Zn3CdSSeTe2 (Pmm2)

Zn3CdSSeTe2 was built from Cd4SSeTe2 (Pmm2; itself made from Cd2SeTe by substitution) by replacing 75% of the Cd by Zn in an ordered pattern.

We optimised the atoms and lattice with plane-wave PBE in VASP, keeping the symmetry. We then ran r2SCAN+rVV10 (VASP) on the result. For comparison we relaxed it with the machine-learned potential MACE-MPA-0.

Computing times, on virtual CPUs of a shared server
Method | k-points | One run
PBE (VASP) | 6×3×4 | 2.9 min on 1 CPU
r2SCAN+rVV10 (VASP) | 6×3×4 | 11 min on 2 CPUs
MACE-MPA-0 | n/a | under 1 s on 1 CPU
One run is the wall time to compute the 8-atom cell from scratch, at fixed geometry with those k-points, plus any analysis of its bands, orbitals and charges, which differs between methods.

Spin-orbit coupling is left out of the properties listed below, though the crystal holds Te. The formation energy's elemental references include the S8 molecule.

The crystal is orthorhombic (Pmm2). Its primitive cell in fractional coordinates:
a, b, c = 4.264, 8.461, 6.001 Å; α, β, γ = 90°, 90°, 90°
S 0.5 0.5 0.9713
Se 0.5 0 0.0076
Zn 0 0 0.2367
Zn 0.5 0.7472 0.7725
Zn 0.5 0.2528 0.7725
Cd 0 0.5 0.2154
Te 0 0.7568 0.5121
Te 0 0.2432 0.5121

Cd has 2 S at 2.59 and 2 Te at 2.81 Å.

At 0 K, PBE finds no imaginary vibration at the zone centre. Its PBE energy of mixing from Cd4SSeTe2 and Zn4SSeTe2 in the Pmm2 structure is +7 meV/atom.

Property | PBE | MACE-MPA-0 | r2SCAN+rVV10
Band gap (eV) | 0.68 | n/a | 1.11
Formation energy (eV/atom) | −0.547 | −0.572 | n/a
Volume per atom (Å³) | 27.06 | 27.33 | n/a
Bulk modulus (GPa) | 48 | 48 | n/a
Harmonic-mean electron mass (m_e) | 0.082 | n/a | n/a
Harmonic-mean hole mass (m_e) | 0.19 | n/a | n/a
Shear modulus (GPa) | 22 | 20 | n/a
Debye temperature from elasticity (K) | 227 | 218 | n/a

In PBE the gap is direct; the valence edge is mainly Te p. The force field Stillinger-Weber disagrees on the bulk modulus, giving 68 GPa.